Computed properties of Ta2MoTiSi4 (Pmm2)

Ta2MoTiSi4 was built from Ta2WTiSi4 (Pmm2; itself made from TiSi by substitution) by replacing W by Mo.

Method
Structure relaxed by r2SCAN in the program VASP. Relaxed separately: PBEsol (VASP) and the machine-learned potential PET-OMAD-S.

Computing times, on virtual CPUs of a shared Intel Xeon server
Method | k-points | One run
r2SCAN (VASP) | 13×5×7 | not given
r2SCAN (GPAW) | 13×5×7 | 2.8 min on 8 CPUs
PBEsol (VASP) | 13×5×7 | not given
LAK (VASP) | 13×5×7 | not given
PET-OMAD-S | n/a | under 1 s on 1 CPU
One run is the wall time to compute the 8-atom cell from scratch, at fixed geometry with those k-points, plus any analysis of its bands, orbitals and charges, which differs between methods.

The density of states is a broadened average over interpolated bands, and can be 20% or more from the value at the Fermi level itself. The k-mesh alone can make changes of about 3% in the density of states, so its trend here is hardly resolved.

Structure
The crystal is orthorhombic (Pmm2). Its primitive cell in POSCAR format:
Ta2MoTiSi4
1.0
2.9944 0 0
0 7.9047 0
0 0 5.1839
Si Ti Ta Mo
4 1 2 1
Direct
0 0.7423 0.621
0 0.2577 0.621
0.5 0.2516 0.1461
0.5 0.7484 0.1461
0.5 0 0.4712
0 0.5 0.9661
0 0 0.9645
0.5 0.5 0.4699

Properties
Property | r2SCAN | PBEsol | PET-OMAD-S
Formation energy (eV/atom) | −0.288 | −0.393 | −0.401
Volume per atom (Å³) | 15.34 | 15.09 | 15.00
Bulk modulus (GPa) | n/a | n/a | 177
Density of states at E_F (states/eV per atom) | 0.40 | 0.43 | n/a

It has no band gap in r2SCAN, and the states at the Fermi level are mainly Ta d, Ti d and Mo d.

Stability
At 0 K, PET-OMAD-S finds no imaginary vibration in a supercell of 64 atoms.